Relaxed structures: CH4P2Te

In CH4P2Te at 0.5 GPa, every Te atom was replaced by S or Se. Each began in the structure of CH4P2Te, and the atoms and the lattice relaxed at 0.5 GPa within its symmetry.

CH4P2Te (P21212), at 0.5 GPa, relaxed in HSE06+D3 (VASP):
{"group": "P2_12_12", "cell": {"a": 4.043, "b": 9.884, "c": 6.915}, "sites": [["C", "2b", 0, 0.5, 0.8119], ["H", "4c", 0.004, 0.3707, 0.5056], ["H", "4c", 0.0063, 0.7477, 0.7615], ["P", "4c", 0.1757, 0.3616, 0.6838], ["Te", "2b", 0, 0.5, 0.0996]]}

CH4P2Te (P21212), at 0.5 GPa, relaxed in rVV10 (our DFT code):
{"group": "P2_12_12", "cell": {"a": 3.946, "b": 9.652, "c": 6.862}, "sites": [["C", "2b", 0, 0.5, 0.8113], ["H", "4c", 0.0229, 0.7546, 0.7521], ["H", "4c", 0.0339, 0.3704, 0.4967], ["P", "4c", 0.1884, 0.3564, 0.6853], ["Te", "2b", 0, 0.5, 0.1076]]}

CH4P2Te (P21212), at 0.5 GPa, relaxed in BEEF-vdW (VASP):
{"group": "P2_12_12", "cell": {"a": 4.216, "b": 10.386, "c": 7.092}, "sites": [["C", "2b", 0, 0.5, 0.83], ["H", "4c", 0.0209, 0.6272, 0.5334], ["H", "4c", 0.0235, 0.7372, 0.7841], ["P", "4c", 0.1552, 0.3643, 0.7037], ["Te", "2b", 0, 0.5, 0.1152]]}

CH4P2Te (P21212), at 0.5 GPa, relaxed in LDA (SIESTA):
{"group": "P2_12_12", "cell": {"a": 3.735, "b": 9.209, "c": 6.612}, "sites": [["C", "2b", 0, 0.5, 0.8145], ["H", "4c", 0.0444, 0.3688, 0.4853], ["H", "4c", 0.0769, 0.7648, 0.7498], ["P", "4c", 0.1864, 0.346, 0.69], ["Te", "2b", 0, 0.5, 0.1215]]}

CH4P2S (P21212), at 0.5 GPa, relaxed in HSE06+D3 (VASP):
{"group": "P2_12_12", "cell": {"a": 4.125, "b": 9.594, "c": 6.287}, "sites": [["C", "2b", 0, 0.5, 0.8919], ["H", "4c", 0.017, 0.7542, 0.8423], ["H", "4c", 0.0264, 0.6365, 0.5585], ["P", "4c", 0.1616, 0.3542, 0.7459], ["S", "2b", 0, 0.5, 0.1506]]}

CH4P2S (P21212), at 0.5 GPa, relaxed in rVV10 (our DFT code):
{"group": "P2_12_12", "cell": {"a": 4.011, "b": 9.336, "c": 6.165}, "sites": [["C", "2b", 0, 0.5, 0.9007], ["H", "4c", 0.0084, 0.6401, 0.5544], ["H", "4c", 0.0355, 0.7631, 0.8447], ["P", "4c", 0.1698, 0.3471, 0.7544], ["S", "2b", 0, 0.5, 0.1695]]}

CH4P2S (P21212), at 0.5 GPa, relaxed in r2SCAN+D3(BJ) (our DFT code):
{"group": "P2_12_12", "cell": {"a": 4.0, "b": 9.378, "c": 6.168}, "sites": [["C", "2b", 0, 0.5, 0.902], ["H", "4c", 0.0166, 0.6399, 0.5603], ["H", "4c", 0.0244, 0.7606, 0.8512], ["P", "4c", 0.1672, 0.3498, 0.756], ["S", "2b", 0, 0.5, 0.1686]]}

CH4P2S (P21212), at 0.5 GPa, relaxed in BEEF-vdW (VASP):
{"group": "P2_12_12", "cell": {"a": 4.292, "b": 10.05, "c": 6.505}, "sites": [["C", "2b", 0, 0.5, 0.8787], ["H", "4c", 0.0191, 0.7442, 0.8303], ["H", "4c", 0.0414, 0.6317, 0.5571], ["P", "4c", 0.1501, 0.359, 0.7338], ["S", "2b", 0, 0.5, 0.1307]]}

CH4P2S (P21212), at 0.5 GPa, relaxed in LDA (SIESTA):
{"group": "P2_12_12", "cell": {"a": 3.829, "b": 8.64, "c": 5.941}, "sites": [["C", "2b", 0, 0.5, 0.914], ["H", "4c", 0.0537, 0.3531, 0.5516], ["H", "4c", 0.0625, 0.7808, 0.8537], ["P", "4c", 0.1962, 0.3349, 0.7784], ["S", "2b", 0, 0.5, 0.1958]]}

CH4P2Se (P21212), at 0.5 GPa, relaxed in HSE06+D3 (VASP):
{"group": "P2_12_12", "cell": {"a": 4.123, "b": 9.65, "c": 6.439}, "sites": [["C", "2b", 0, 0.5, 0.9086], ["H", "4c", 0.0118, 0.6391, 0.5846], ["H", "4c", 0.0129, 0.7535, 0.8651], ["P", "4c", 0.1656, 0.355, 0.7725], ["Se", "2b", 0, 0.5, 0.1859]]}

CH4P2Se (P21212), at 0.5 GPa, relaxed in rVV10 (our DFT code):
{"group": "P2_12_12", "cell": {"a": 4.005, "b": 9.434, "c": 6.334}, "sites": [["C", "2b", 0, 0.5, 0.9112], ["H", "4c", 0.0063, 0.3576, 0.5763], ["H", "4c", 0.034, 0.7612, 0.8617], ["P", "4c", 0.1728, 0.3482, 0.776], ["Se", "2b", 0, 0.5, 0.1995]]}

CH4P2Se (P21212), at 0.5 GPa, relaxed in r2SCAN+D3(BJ) (our DFT code):
{"group": "P2_12_12", "cell": {"a": 4.011, "b": 9.421, "c": 6.335}, "sites": [["C", "2b", 0, 0.5, 0.9145], ["H", "4c", 0.007, 0.6436, 0.5846], ["H", "4c", 0.0198, 0.7603, 0.8717], ["P", "4c", 0.1689, 0.3502, 0.7786], ["Se", "2b", 0, 0.5, 0.1987]]}

CH4P2Se (P21212), at 0.5 GPa, relaxed in BEEF-vdW (VASP):
{"group": "P2_12_12", "cell": {"a": 4.292, "b": 10.156, "c": 6.692}, "sites": [["C", "2b", 0, 0.5, 0.8748], ["H", "4c", 0.0342, 0.742, 0.831], ["H", "4c", 0.0438, 0.6319, 0.5637], ["P", "4c", 0.1414, 0.3588, 0.7387], ["Se", "2b", 0, 0.5, 0.1448]]}

CH4P2Se (P21212), at 0.5 GPa, relaxed in LDA (SIESTA):
{"group": "P2_12_12", "cell": {"a": 3.829, "b": 8.788, "c": 6.124}, "sites": [["C", "2b", 0, 0.5, 0.9164], ["H", "4c", 0.0605, 0.7773, 0.8665], ["H", "4c", 0.0611, 0.3504, 0.5695], ["P", "4c", 0.1964, 0.3366, 0.7919], ["Se", "2b", 0, 0.5, 0.2165]]}
